Crystal record: YSc2Ir3 (P4/mmm)

The starting structure is a calculated one from the Alexandria database (agm003436558).

VASP relaxed the cell in r2SCAN, with PBE PAW potentials (Sc_sv, Y_sv, Ir), a 450 eV cutoff, Gaussian smearing of 0.1 eV. A copy was also relaxed with PBEsol (GPAW) and the machine-learned potential PET-OMat-S.

Computing times, on virtual CPUs of a shared AMD EPYC server
Method | k-points | One run
r2SCAN (VASP) | 11×11×4 | not given
r2SCAN (GPAW) | 11×11×4 | 2.7 min on 8 CPUs
PBEsol (GPAW) | 11×11×4 | 84 s on 6 CPUs
PET-OMat-S | n/a | under 1 s on 1 CPU
One run is the wall time to compute the 6-atom cell from scratch, at fixed geometry with those k-points, plus any analysis of its bands, orbitals and charges, which differs between methods.

The density of states is a broadened average over interpolated bands, and can be 20% or more from the value at the Fermi level itself.

{"space_group": "P4/mmm (No. 123)", "abc_angstrom": [3.262, 3.262, 10.003], "angles": [90, 90, 90], "sites": [["Sc", "2g", 0, 0, 0.3394], ["Y", "1a", 0, 0, 0], ["Ir", "1d", 0.5, 0.5, 0.5], ["Ir", "2h", 0.5, 0.5, 0.1844]]}

Property | r2SCAN | PBEsol | PET-OMat-S
Formation energy (eV/atom) | −1.045 | −0.892 | −0.927
Volume per atom (Å³) | 17.74 | 17.24 | 17.94
Bulk modulus (GPa) | n/a | n/a | 148
Density of states at E_F (states/eV per atom) | 0.28 | 0.29 | n/a

It has no band gap in r2SCAN, and the states at the Fermi level are mainly Ir d. With 14×14×5 k-points in place of 11×11×4, r2SCAN gives a density of states at E_F of 0.32 states/eV per atom.

At 0 K, PET-OMat-S finds no imaginary vibration in a supercell of 24 atoms.